Relaxed structures from a DFT study of Bi on In's site in InAs (F-43m)

They can include metastable forms and reference structures, such as a clean host or a free molecule. Learned potentials proposed many of the starting structures, and made any amorphous part.

A periodic cell (As27BiIn26, charge +2), relaxed in r2SCAN+rVV10:
54
Lattice="9.1235 0 -9.1235 0 9.1235 -9.1235 9.1235 9.1235 0" pbc="T T T"
As 13.703 13.699 -16.706
As 16.687 16.677 -16.69
As 10.722 10.711 -16.643
As 10.643 7.599 -13.655
As 7.61 10.632 -13.667
As 13.688 10.67 -13.681
As 10.666 13.697 -13.673
As 16.705 13.698 -13.696
As 13.683 16.717 -13.685
In 6.092 6.102 -12.154
In 9.127 9.127 -12.142
In 12.152 12.158 -12.146
As 16.65 10.703 -10.723
As 13.67 13.701 -10.664
As 10.679 16.679 -10.684
As 10.635 4.579 -10.635
As 7.601 7.61 -10.642
As 13.653 7.598 -10.646
As 4.575 10.634 -10.632
As 10.641 10.641 -10.639
As 7.603 13.652 -10.645
Bi 9.128 0.041 -9.118
In 6.044 3.084 -9.077
In 3.068 6.057 -9.058
In 9.123 6.112 -9.125
In 6.1 9.128 -9.117
In 12.149 9.127 -9.121
In 9.125 12.152 -9.119
As 7.61 4.578 -7.616
As 4.588 7.6 -7.601
As 10.643 7.605 -7.606
As 7.606 10.64 -7.603
As 13.671 10.635 -7.613
As 10.643 13.657 -7.602
In 6.054 0.048 -6.052
In 3.05 3.035 -6.077
In 0.063 6.056 -6.052
In 6.074 6.057 -6.076
In 12.158 6.101 -6.091
In 9.123 9.121 -6.098
In 6.1 12.158 -6.094
In 9.068 3.087 -6.038
In 3.085 9.056 -6.034
As 4.562 4.541 -4.563
As 7.6 7.594 -4.593
As 10.635 10.634 -4.582
In 3.07 0.051 -3.07
In 0.054 3.083 -3.079
In 9.061 6.054 -3.067
In 6.044 9.049 -3.081
In 6.075 3.031 -3.044
In 3.051 6.058 -3.05
In 6.058 6.056 -0.066
In 3.082 3.087 -0.046

A periodic cell (As27BiIn26), relaxed in r2SCAN+rVV10:
54
Lattice="9.1235 0 -9.1235 0 9.1235 -9.1235 9.1235 9.1235 0" pbc="T T T"
In 15.171 15.19 -18.186
As 10.632 10.668 -16.739
As 13.644 13.632 -16.726
As 16.54 16.648 -16.505
In 15.192 12.151 -15.198
In 18.214 15.178 -15.158
As 10.63 7.599 -13.684
As 13.666 10.607 -13.704
As 7.584 10.662 -13.654
As 10.641 13.635 -13.723
As 16.714 13.644 -13.662
As 13.685 16.672 -13.686
In 6.096 6.072 -12.152
In 12.185 6.119 -12.16
In 9.123 9.133 -12.161
In 15.212 9.138 -12.157
In 12.171 12.151 -12.18
In 9.184 15.195 -12.193
As 10.87 16.648 -10.824
As 10.653 4.589 -10.651
As 4.593 10.663 -10.661
As 16.684 10.754 -10.681
As 13.71 13.643 -10.659
As 7.604 7.606 -10.644
As 13.704 7.613 -10.618
As 10.643 10.649 -10.641
As 7.632 13.749 -10.613
In 12.217 15.175 -9.156
Bi 9.071 18.078 -9.174
In 6.066 3.063 -9.08
In 9.125 6.093 -9.121
In 6.088 9.134 -9.123
In 12.165 9.134 -9.118
In 9.128 12.176 -9.12
As 7.595 4.588 -7.592
As 4.564 7.6 -7.617
As 10.646 7.606 -7.601
As 7.608 10.65 -7.603
As 13.662 10.662 -7.583
As 10.629 13.732 -7.619
In 9.082 3.032 -6.089
In 3.026 3.097 -6.093
In 6.088 6.12 -6.06
In 12.152 6.064 -6.092
In 3.016 9.105 -6.108
In 9.131 9.136 -6.08
In 5.999 0.042 -5.992
As 4.567 4.583 -4.556
As 10.663 10.661 -4.579
As 7.629 7.615 -4.541
In 3.134 0.04 -3.123
In 0.039 3.062 -3.053
In 6.113 3.11 -3.01
In 3.033 3.031 -0.043

A periodic cell (As27BiIn26, charge +1, atomic moments summing to 0.5 μB), relaxed in r2SCAN+rVV10:
54
Lattice="9.1235 0 -9.1235 0 9.1235 -9.1235 9.1235 9.1235 0" pbc="T T T"
As 10.701 10.721 -16.668
As 13.683 13.684 -16.713
As 16.633 16.663 -16.627
As 10.643 7.597 -13.673
As 7.605 10.636 -13.668
As 13.684 10.645 -13.685
As 10.655 13.683 -13.688
As 16.712 13.686 -13.684
As 13.687 16.706 -13.683
In 6.096 6.096 -12.152
In 9.132 9.124 -12.152
In 6.088 12.166 -12.156
In 12.162 12.161 -12.158
As 16.661 10.736 -10.707
As 13.684 13.688 -10.659
As 10.743 16.662 -10.736
As 10.643 4.579 -10.645
As 7.606 7.61 -10.64
As 13.676 7.598 -10.644
As 4.576 10.637 -10.639
As 10.644 10.644 -10.642
As 7.607 13.679 -10.638
In 6.047 3.08 -9.083
In 3.068 6.059 -9.095
In 9.126 6.1 -9.124
In 6.093 9.125 -9.114
In 12.158 9.123 -9.127
In 9.124 12.159 -9.121
Bi 9.118 18.231 -9.128
As 7.602 4.581 -7.606
As 4.573 7.598 -7.603
As 10.643 7.606 -7.606
As 7.603 10.644 -7.601
As 13.669 10.638 -7.607
As 10.638 13.678 -7.608
In 9.08 3.074 -6.051
In 0.027 6.06 -6.054
In 6.072 6.072 -6.068
In 12.159 6.095 -6.087
In 3.059 9.088 -6.063
In 9.119 9.12 -6.091
In 6.087 12.161 -6.083
In 12.161 12.166 -6.086
In 6.039 0.038 -6.037
As 4.561 4.54 -4.562
As 7.603 7.597 -4.572
As 10.638 10.636 -4.58
In 3.085 0.038 -3.084
In 0.042 3.078 -3.074
In 3.056 6.073 -3.051
In 9.1 6.061 -3.062
In 6.069 9.091 -3.055
In 3.072 3.075 -0.038
In 6.06 6.061 -0.022

A periodic cell (As64BiIn63, charge +2), relaxed in r2SCAN+rVV10:
128
Lattice="-12.1647 0 12.1647 0 12.1647 12.1647 -12.1647 12.1647 0" pbc="T T T"
In -3.087 3.089 0.049
In -6.088 6.088 0.007
In -9.087 9.087 0.062
In -6.093 3.048 3.05
In -3.052 6.09 3.05
In -3.077 0.055 3.076
In -0.053 3.089 3.087
In -9.109 6.065 3.054
In -12.101 9.086 3.078
In -6.068 9.106 3.054
In -9.076 12.102 3.09
As -4.561 4.558 4.561
As -7.6 7.597 4.564
As -10.64 10.642 4.593
As -13.681 13.685 4.584
In -6.082 0.005 6.082
In -9.112 3.049 6.069
In -3.052 3.049 6.094
In -12.155 6.088 6.076
In -6.083 6.074 6.081
In -0.008 6.088 6.087
In -15.202 9.132 6.091
In -9.109 9.105 6.097
In -3.055 9.104 6.066
In -12.163 12.167 6.11
In -6.082 12.153 6.082
In -9.128 15.206 6.097
As -7.603 4.558 7.603
As -10.646 7.603 7.606
As -4.564 7.596 7.599
As -13.685 10.645 7.61
As -7.604 10.646 7.605
As -16.725 13.681 7.605
As -10.64 13.687 7.612
As -13.681 16.723 7.603
In -9.087 0.056 9.086
In -6.072 3.049 9.113
In -12.111 3.089 9.075
In -15.204 6.1 9.123
In -9.112 6.09 9.113
In -3.055 6.064 9.109
In -18.238 9.132 9.127
In -12.159 9.129 9.126
In -6.096 9.105 9.109
In -0.061 9.086 9.085
In -3.088 12.101 9.073
In -15.203 12.17 9.127
In -9.127 12.159 9.127
In -12.17 15.202 9.127
In -6.098 15.206 9.126
In -9.129 18.238 9.129
As -10.647 4.585 10.647
As -13.687 7.613 10.641
As -7.605 7.602 10.647
As -16.72 10.645 10.644
As -10.645 10.646 10.645
As -4.59 10.642 10.639
As -19.746 13.685 10.649
As -13.684 13.684 10.645
As -7.611 13.688 10.64
As -16.726 16.723 10.648
As -10.643 16.719 10.643
As -13.687 19.738 10.64
In -9.078 3.089 12.114
In -3.077 9.086 12.102
Bi -12.165 0.026 12.162
In -12.165 6.114 12.164
In -6.077 6.088 12.157
In -15.203 9.129 12.169
In -9.126 9.128 12.159
In -18.22 12.167 12.166
In -12.165 12.165 12.164
In -6.109 12.166 12.161
In -15.202 15.202 12.159
In -9.128 15.202 12.168
In -12.165 18.22 12.164
As -13.682 4.585 13.68
As -16.723 7.603 13.681
As -10.641 7.612 13.686
As -19.738 10.643 13.689
As -13.684 10.645 13.683
As -7.609 10.644 13.684
As -16.718 13.688 13.688
As -10.645 13.684 13.683
As -4.583 13.684 13.679
As -19.759 16.736 13.7
As -13.686 16.718 13.686
As -7.602 16.723 13.68
As -10.642 19.738 13.687
As -16.72 19.774 13.695
As -13.73 22.755 13.732
As -22.738 13.747 13.758
In -9.125 6.099 15.204
In -12.17 9.128 15.202
In -6.09 9.131 15.201
In -15.203 12.158 15.201
In -9.127 12.169 15.201
In -18.232 15.207 15.202
In -12.16 15.202 15.2
In -15.2 18.239 15.198
As -13.682 7.601 16.722
As -16.725 10.645 16.724
As -10.643 10.643 16.718
As -19.764 13.704 16.73
As -13.689 13.687 16.716
As -7.603 13.68 16.724
As -22.793 16.735 16.733
As -16.726 16.735 16.726
As -10.648 16.723 16.725
As -19.764 19.773 16.729
As -13.696 19.775 16.721
As -16.724 22.803 16.724
In -9.127 9.131 18.237
In -12.167 12.165 18.217
In -15.202 15.206 18.23
In -18.247 18.251 18.246
As -13.688 10.641 19.736
As -10.648 13.684 19.743
As -16.73 13.704 19.762
As -19.768 16.734 19.767
As -13.701 16.737 19.758
As -22.797 19.773 19.772
As -16.73 19.773 19.764
As -19.769 22.803 19.769
As -13.757 13.75 22.733
As -16.735 16.737 22.791
As -19.773 19.775 22.797
As -22.761 22.755 22.761

A periodic cell (As64BiIn63), relaxed in r2SCAN+rVV10:
128
Lattice="-12.1647 0 12.1647 0 12.1647 12.1647 -12.1647 12.1647 0" pbc="T T T"
In -3.069 3.064 0.017
In -6.091 3.053 3.049
In -9.126 6.095 3.039
In -3.091 0.004 3.091
In -0.016 3.068 3.072
In -9.097 12.156 3.068
As -4.562 4.568 4.565
As -7.603 7.609 4.562
As -10.652 10.643 4.56
As -13.693 13.685 4.571
In -3.045 3.048 6.091
In -9.117 3.053 6.075
In -6.08 6.091 6.085
In -9.128 9.125 6.081
In -6.081 12.15 6.084
In -18.246 12.161 6.083
In -12.169 12.162 6.087
In -9.122 15.193 6.083
In -12.167 18.234 6.077
As -7.6 4.568 7.604
As -10.646 7.604 7.599
As -4.559 7.609 7.606
As -13.69 10.638 7.603
As -7.607 10.639 7.604
As -16.726 13.683 7.603
As -10.646 13.681 7.605
As -13.687 16.728 7.609
In -9.074 0.004 9.074
In -6.074 3.048 9.12
In -12.148 3.065 9.096
In -9.119 6.095 9.119
In -3.037 6.091 9.128
In -12.165 9.121 9.123
In -6.085 9.125 9.126
In -15.206 12.164 9.124
In -9.124 12.162 9.125
In -3.065 12.152 9.101
In -12.165 15.205 9.125
In -6.081 15.193 9.123
In -9.117 18.232 9.118
As -10.639 4.57 10.639
As -13.687 7.6 10.642
As -7.6 7.604 10.647
As -16.727 10.639 10.639
As -10.645 10.641 10.644
As -19.759 13.685 10.636
As -13.684 13.683 10.645
As -7.605 13.682 10.647
As -16.72 16.728 10.643
As -10.643 16.724 10.644
As -13.68 19.775 10.65
As -4.566 10.643 10.651
In -9.092 3.069 12.149
In -12.165 6.084 12.165
In -15.207 9.122 12.164
In -9.123 9.123 12.165
In -18.242 12.162 12.161
In -12.164 12.163 12.166
In -6.087 12.165 12.172
In -15.205 15.205 12.164
In -9.123 15.207 12.168
In -18.253 18.234 12.163
In -12.164 18.244 12.166
In -6.074 18.233 12.167
In -15.249 21.248 12.171
Bi -12.161 24.308 12.171
As -13.69 4.57 13.691
As -16.73 7.604 13.683
As -10.643 7.601 13.687
As -19.769 10.643 13.678
As -13.685 10.641 13.685
As -7.603 10.64 13.691
As -16.724 13.681 13.683
As -10.644 13.684 13.685
As -4.572 13.689 13.697
As -19.754 16.727 13.691
As -13.685 16.724 13.686
As -7.609 16.731 13.689
As -16.75 19.734 13.695
As -10.649 19.777 13.681
As -22.707 13.793 13.786
As -13.816 22.693 13.812
In -15.21 6.094 15.211
In -18.249 9.125 15.202
In -12.164 9.123 15.207
In -15.204 12.162 15.206
In -9.121 12.168 15.209
In -18.247 15.193 15.208
In -12.162 15.206 15.207
In -21.292 18.237 15.203
In -15.212 18.232 15.212
In -12.176 21.248 15.247
In -18.254 21.275 15.208
As -13.683 7.604 16.729
As -16.725 10.639 16.722
As -10.639 10.641 16.727
As -19.752 13.677 16.742
As -13.682 13.682 16.724
As -7.601 13.686 16.729
As -22.803 16.727 16.74
As -16.728 16.709 16.729
As -10.64 16.731 16.721
As -19.769 19.75 16.726
As -13.695 19.732 16.751
As -16.75 22.789 16.75
In -15.204 9.125 18.246
In -12.159 12.165 18.244
In -15.208 15.193 18.248
In -18.247 18.231 18.247
In -21.287 21.275 18.241
In -12.162 18.233 18.255
In -15.208 21.273 18.254
As -22.8 19.734 19.744
As -19.744 22.789 19.744
As -13.679 10.643 19.765
As -16.738 13.677 19.756
As -10.633 13.688 19.758
As -19.765 16.71 19.766
As -13.69 16.724 19.758
As -16.726 19.749 19.769
In -24.323 21.248 21.246
In -15.204 18.235 21.291
In -18.241 21.274 21.286
As -13.776 13.78 22.717
As -22.683 22.695 22.679
As -16.736 16.724 22.804
As -19.743 19.733 22.8
In -21.248 21.248 24.319

A periodic cell (As64BiIn63, charge +1, atomic moments summing to 0.5 μB), relaxed in r2SCAN+rVV10:
128
Lattice="-12.1647 0 12.1647 0 12.1647 12.1647 -12.1647 12.1647 0" pbc="T T T"
In -3.076 3.08 0.033
In -6.081 6.082 0.006
In -9.087 9.091 0.028
In -6.09 3.051 3.045
In -9.121 6.083 3.044
In -3.049 6.092 3.049
In -6.078 9.121 3.047
In -3.082 0.037 3.081
In -0.035 3.078 3.075
In -12.137 9.092 3.078
In -9.092 12.137 3.073
As -4.564 4.565 4.564
As -7.604 7.604 4.561
As -10.645 10.646 4.574
As -13.684 13.687 4.576
In -6.082 0.009 6.082
In -9.119 3.051 6.075
In -3.046 3.051 6.09
In -12.159 6.083 6.084
In -6.082 6.087 6.083
In -0.006 6.082 6.081
In -15.204 9.124 6.088
In -9.117 9.121 6.087
In -3.047 9.121 6.078
In -12.164 12.166 6.096
In -6.082 12.161 6.083
In -9.124 15.203 6.086
As -7.601 4.565 7.601
As -10.643 7.605 7.602
As -4.56 7.605 7.604
As -13.686 10.644 7.606
As -7.603 10.645 7.603
As -16.725 13.688 7.604
As -10.643 13.687 7.606
As -13.685 16.729 7.606
In -9.084 0.036 9.083
In -12.131 3.08 9.088
In -6.076 3.05 9.119
In -15.205 6.087 9.124
In -9.116 6.093 9.116
In -3.044 6.083 9.122
In -18.241 9.124 9.125
In -12.162 9.125 9.124
In -6.086 9.122 9.118
In -0.028 9.092 9.088
In -3.072 12.137 9.093
In -15.205 12.168 9.125
In -9.124 12.163 9.124
In -12.167 15.206 9.125
In -6.087 15.204 9.123
In -9.124 18.24 9.124
As -10.643 4.579 10.642
As -13.687 7.607 10.642
As -7.601 7.606 10.643
As -16.724 10.644 10.643
As -10.644 10.645 10.643
As -4.572 10.647 10.644
As -19.754 13.687 10.645
As -13.685 13.686 10.644
As -7.606 13.688 10.642
As -16.723 16.729 10.644
As -10.643 16.725 10.643
As -13.682 19.762 10.647
In -9.091 3.078 12.131
In -3.077 9.092 12.138
In -12.165 6.098 12.164
In -6.084 6.083 12.159
In -15.206 9.125 12.167
In -9.124 9.125 12.162
In -18.233 12.166 12.166
In -12.165 12.165 12.165
In -6.096 12.166 12.163
Bi -0.002 12.16 12.162
In -15.205 15.206 12.163
In -9.125 15.206 12.167
In -12.165 18.236 12.165
As -13.687 4.58 13.685
As -16.728 7.606 13.686
As -10.643 7.607 13.686
As -19.756 10.647 13.684
As -13.686 10.645 13.685
As -7.606 10.644 13.685
As -16.723 13.687 13.687
As -10.645 13.686 13.684
As -4.576 13.687 13.684
As -19.76 16.733 13.691
As -13.686 16.725 13.686
As -7.606 16.729 13.685
As -16.734 19.758 13.691
As -10.647 19.762 13.682
As -22.73 13.77 13.765
As -13.775 22.728 13.777
In -9.126 6.087 15.204
In -12.168 9.125 15.205
In -6.089 9.124 15.203
In -15.206 12.163 15.206
In -9.124 12.168 15.204
In -18.243 15.203 15.206
In -12.163 15.206 15.205
In -15.205 18.241 15.206
As -13.686 7.606 16.727
As -16.727 10.645 16.726
As -10.643 10.644 16.723
As -19.761 13.689 16.733
As -13.687 13.688 16.723
As -7.604 13.689 16.725
As -22.804 16.733 16.734
As -16.726 16.725 16.726
As -10.644 16.729 16.723
As -19.767 19.766 16.726
As -13.691 19.758 16.735
As -16.736 22.802 16.736
In -9.126 9.124 18.24
In -12.166 12.166 18.233
In -15.206 15.204 18.243
In -18.247 18.245 18.247
As -13.684 10.647 19.756
As -16.732 13.689 19.761
As -10.645 13.687 19.752
As -19.768 16.725 19.767
As -13.691 16.734 19.759
As -22.803 19.758 19.759
As -16.727 19.767 19.767
As -19.758 22.802 19.757
As -13.765 13.774 22.728
As -22.717 22.727 22.718
As -16.735 16.734 22.802
As -19.759 19.758 22.803

A periodic cell (As27BiIn26, charge +2), relaxed in HSE06:
54
Lattice="9.1235 0 -9.1235 0 9.1235 -9.1235 9.1235 9.1235 0" pbc="T T T"
As 13.699 13.7 -16.705
As 16.695 16.683 -16.696
As 10.716 10.704 -16.649
As 10.645 7.6 -13.659
As 7.611 10.635 -13.669
As 13.688 10.673 -13.681
As 10.665 13.699 -13.673
As 16.707 13.699 -13.693
As 13.685 16.723 -13.685
In 6.089 6.104 -12.156
In 9.126 9.124 -12.143
In 12.151 12.16 -12.145
As 16.657 10.696 -10.716
As 13.675 13.7 -10.662
As 10.672 16.684 -10.677
As 10.636 4.574 -10.636
As 7.602 7.606 -10.642
As 13.66 7.598 -10.646
As 4.573 10.636 -10.633
As 10.642 10.642 -10.64
As 7.602 13.656 -10.645
Bi 9.127 0.037 -9.119
In 6.041 3.084 -9.075
In 3.07 6.053 -9.061
In 9.124 6.108 -9.123
In 6.1 9.125 -9.119
In 12.149 9.124 -9.123
In 9.124 12.15 -9.121
As 7.61 4.574 -7.613
As 4.583 7.6 -7.601
As 10.644 7.605 -7.604
As 7.605 10.641 -7.604
As 13.672 10.636 -7.612
As 10.644 13.66 -7.602
In 6.053 0.05 -6.051
In 3.048 3.033 -6.077
In 0.063 6.052 -6.05
In 6.075 6.059 -6.078
In 12.16 6.103 -6.088
In 9.123 9.122 -6.099
In 6.101 12.16 -6.095
In 9.069 3.088 -6.035
In 3.087 9.056 -6.033
As 4.561 4.545 -4.562
As 7.6 7.596 -4.589
As 10.636 10.635 -4.578
In 3.071 0.05 -3.071
In 0.053 3.084 -3.084
In 9.059 6.05 -3.07
In 6.041 9.051 -3.084
In 6.075 3.031 -3.045
In 3.047 6.06 -3.047
In 6.055 6.051 -0.064
In 3.086 3.088 -0.047

A periodic cell (As27BiIn26, charge +1, net moment 1 μB), relaxed in HSE06:
54
Lattice="9.1235 0 -9.1235 0 9.1235 -9.1235 9.1235 9.1235 0" pbc="T T T"
As 10.701 10.721 -16.668
As 13.683 13.684 -16.713
As 16.633 16.663 -16.627
As 10.643 7.597 -13.673
As 7.605 10.636 -13.668
As 13.684 10.645 -13.685
As 10.655 13.683 -13.688
As 16.712 13.686 -13.684
As 13.687 16.706 -13.683
In 6.096 6.096 -12.152
In 9.132 9.124 -12.152
In 6.088 12.166 -12.156
In 12.162 12.161 -12.158
As 16.661 10.736 -10.707
As 13.684 13.688 -10.659
As 10.743 16.662 -10.736
As 10.643 4.579 -10.645
As 7.606 7.61 -10.64
As 13.676 7.598 -10.644
As 4.576 10.637 -10.639
As 10.644 10.644 -10.642
As 7.607 13.679 -10.638
In 6.047 3.08 -9.083
In 3.068 6.059 -9.095
In 9.126 6.1 -9.124
In 6.093 9.125 -9.114
In 12.158 9.123 -9.127
In 9.124 12.159 -9.121
Bi 9.118 18.231 -9.128
As 7.602 4.581 -7.606
As 4.573 7.598 -7.603
As 10.643 7.606 -7.606
As 7.603 10.644 -7.601
As 13.669 10.638 -7.607
As 10.638 13.678 -7.608
In 9.08 3.074 -6.051
In 0.027 6.06 -6.054
In 6.072 6.072 -6.068
In 12.159 6.095 -6.087
In 3.059 9.088 -6.063
In 9.119 9.12 -6.091
In 6.087 12.161 -6.083
In 12.161 12.166 -6.086
In 6.039 0.038 -6.037
As 4.561 4.54 -4.562
As 7.603 7.597 -4.572
As 10.638 10.636 -4.58
In 3.085 0.038 -3.084
In 0.042 3.078 -3.074
In 3.056 6.073 -3.051
In 9.1 6.061 -3.062
In 6.069 9.091 -3.055
In 3.072 3.075 -0.038
In 6.06 6.061 -0.022

A periodic cell (As27BiIn26), relaxed in HSE06:
54
Lattice="9.1235 0 -9.1235 0 9.1235 -9.1235 9.1235 9.1235 0" pbc="T T T"
In 15.175 15.193 -18.19
As 10.624 10.653 -16.746
As 13.647 13.635 -16.731
As 16.556 16.661 -16.524
In 15.193 12.151 -15.2
In 12.154 15.185 -15.213
In 18.215 15.184 -15.163
As 10.628 7.601 -13.683
As 13.668 10.607 -13.702
As 7.588 10.661 -13.658
As 10.636 13.636 -13.72
As 16.718 13.646 -13.665
As 13.684 16.679 -13.686
In 6.093 6.069 -12.155
In 12.18 6.117 -12.158
In 9.121 9.133 -12.159
In 15.213 9.135 -12.156
In 12.169 12.152 -12.178
In 9.18 15.197 -12.19
As 10.852 16.661 -10.809
As 4.59 10.662 -10.657
As 16.693 10.739 -10.672
As 13.707 13.646 -10.655
As 10.65 4.586 -10.649
As 7.601 7.603 -10.645
As 13.701 7.613 -10.618
As 10.643 10.651 -10.64
As 7.629 13.744 -10.617
In 12.212 15.181 -9.154
Bi 9.073 18.093 -9.173
In 6.07 3.06 -9.085
In 9.126 6.095 -9.12
In 6.089 9.133 -9.124
In 12.164 9.136 -9.116
In 9.128 12.179 -9.119
As 7.598 4.587 -7.595
As 4.566 7.601 -7.618
As 10.648 7.606 -7.597
As 7.608 10.651 -7.603
As 13.665 10.662 -7.583
As 10.633 13.73 -7.615
In 9.085 3.028 -6.095
In 3.031 3.094 -6.09
In 6.09 6.117 -6.064
In 3.017 9.104 -6.107
In 9.132 9.136 -6.081
In 6.007 0.039 -5.999
As 4.568 4.587 -4.554
As 10.663 10.66 -4.577
As 7.629 7.614 -4.543
In 3.126 0.037 -3.114
In 0.035 3.058 -3.05
In 6.11 3.104 -3.014
In 3.028 3.028 -0.038

A periodic cell (As27BiIn26, charge +2), relaxed in DD-RSH-CAM:
54
Lattice="9.1235 0 -9.1235 0 9.1235 -9.1235 9.1235 9.1235 0" pbc="T T T"
As 10.715 10.703 -16.65
As 13.7 13.701 -16.704
As 16.698 16.685 -16.699
As 10.644 7.6 -13.658
As 7.611 10.634 -13.669
As 13.688 10.673 -13.681
As 10.666 13.699 -13.673
As 16.707 13.7 -13.694
As 13.685 16.723 -13.685
In 6.089 6.103 -12.156
In 9.126 9.124 -12.143
In 12.151 12.16 -12.145
As 16.658 10.695 -10.715
As 13.674 13.701 -10.662
As 10.669 16.687 -10.674
As 10.635 4.574 -10.635
As 7.602 7.607 -10.642
As 13.659 7.598 -10.645
As 4.573 10.635 -10.632
As 10.642 10.642 -10.639
As 7.602 13.655 -10.645
Bi 9.127 0.039 -9.119
In 6.041 3.084 -9.077
In 3.068 6.054 -9.061
In 9.124 6.109 -9.124
In 6.1 9.125 -9.119
In 12.148 9.124 -9.123
In 9.124 12.15 -9.121
As 7.611 4.574 -7.614
As 4.584 7.601 -7.601
As 10.644 7.605 -7.604
As 7.606 10.641 -7.604
As 13.673 10.635 -7.613
As 10.644 13.659 -7.602
In 6.054 0.048 -6.052
In 3.048 3.032 -6.078
In 0.063 6.053 -6.052
In 6.075 6.059 -6.079
In 12.16 6.103 -6.088
In 9.123 9.122 -6.099
In 6.101 12.16 -6.095
In 9.07 3.088 -6.035
In 3.086 9.055 -6.033
As 4.561 4.545 -4.562
As 7.601 7.596 -4.59
As 10.635 10.635 -4.577
In 3.07 0.049 -3.07
In 0.052 3.084 -3.084
In 9.059 6.051 -3.068
In 6.041 9.05 -3.084
In 6.075 3.03 -3.045
In 3.047 6.059 -3.046
In 6.057 6.052 -0.064
In 3.085 3.088 -0.046

A periodic cell (As27BiIn26, charge +1, net moment 1 μB), relaxed in DD-RSH-CAM:
54
Lattice="9.1235 0 -9.1235 0 9.1235 -9.1235 9.1235 9.1235 0" pbc="T T T"
As 10.701 10.721 -16.668
As 13.683 13.684 -16.713
As 16.633 16.663 -16.627
As 10.643 7.597 -13.673
As 7.605 10.636 -13.668
As 13.684 10.645 -13.685
As 10.655 13.683 -13.688
As 16.712 13.686 -13.684
As 13.687 16.706 -13.683
In 6.096 6.096 -12.152
In 9.132 9.124 -12.152
In 6.088 12.166 -12.156
In 12.162 12.161 -12.158
As 16.661 10.736 -10.707
As 13.684 13.688 -10.659
As 10.743 16.662 -10.736
As 10.643 4.579 -10.645
As 7.606 7.61 -10.64
As 13.676 7.598 -10.644
As 4.576 10.637 -10.639
As 10.644 10.644 -10.642
As 7.607 13.679 -10.638
In 6.047 3.08 -9.083
In 3.068 6.059 -9.095
In 9.126 6.1 -9.124
In 6.093 9.125 -9.114
In 12.158 9.123 -9.127
In 9.124 12.159 -9.121
Bi 9.118 18.231 -9.128
As 7.602 4.581 -7.606
As 4.573 7.598 -7.603
As 10.643 7.606 -7.606
As 7.603 10.644 -7.601
As 13.669 10.638 -7.607
As 10.638 13.678 -7.608
In 9.08 3.074 -6.051
In 0.027 6.06 -6.054
In 6.072 6.072 -6.068
In 12.159 6.095 -6.087
In 3.059 9.088 -6.063
In 9.119 9.12 -6.091
In 6.087 12.161 -6.083
In 12.161 12.166 -6.086
In 6.039 0.038 -6.037
As 4.561 4.54 -4.562
As 7.603 7.597 -4.572
As 10.638 10.636 -4.58
In 3.085 0.038 -3.084
In 0.042 3.078 -3.074
In 3.056 6.073 -3.051
In 9.1 6.061 -3.062
In 6.069 9.091 -3.055
In 3.072 3.075 -0.038
In 6.06 6.061 -0.022

A periodic cell (As27BiIn26), relaxed in DD-RSH-CAM:
54
Lattice="9.1235 0 -9.1235 0 9.1235 -9.1235 9.1235 9.1235 0" pbc="T T T"
In 15.176 15.194 -18.189
As 10.617 10.648 -16.753
As 13.646 13.633 -16.732
As 16.555 16.664 -16.521
In 15.192 12.151 -15.2
In 12.154 15.183 -15.214
In 18.215 15.184 -15.162
As 10.628 7.602 -13.683
As 13.668 10.605 -13.703
As 7.589 10.662 -13.656
As 10.635 13.635 -13.721
As 16.718 13.645 -13.664
As 13.684 16.676 -13.687
In 6.094 6.068 -12.154
In 12.182 6.117 -12.158
In 9.122 9.132 -12.158
In 15.215 9.136 -12.154
In 12.17 12.151 -12.179
In 9.181 15.198 -12.189
As 10.854 16.664 -10.809
As 4.592 10.664 -10.657
As 16.697 10.738 -10.668
As 13.708 13.645 -10.654
As 10.651 4.588 -10.649
As 7.601 7.604 -10.645
As 13.703 7.614 -10.618
As 10.643 10.652 -10.64
As 7.63 13.747 -10.615
In 12.212 15.181 -9.154
Bi 9.071 18.083 -9.176
In 6.071 3.059 -9.082
In 9.126 6.096 -9.12
In 6.089 9.133 -9.124
In 12.164 9.135 -9.116
In 9.128 12.179 -9.119
As 7.598 4.589 -7.594
As 4.566 7.601 -7.617
As 10.649 7.606 -7.597
As 7.608 10.652 -7.603
As 13.664 10.662 -7.584
As 10.632 13.732 -7.616
In 9.084 3.026 -6.097
In 3.029 3.096 -6.091
In 6.089 6.118 -6.063
In 3.014 9.104 -6.11
In 9.131 9.136 -6.081
In 6.005 0.042 -5.996
As 4.568 4.586 -4.555
As 10.662 10.661 -4.578
As 7.63 7.615 -4.541
In 3.129 0.041 -3.116
In 0.037 3.057 -3.049
In 6.112 3.106 -3.012
In 3.025 3.025 -0.039
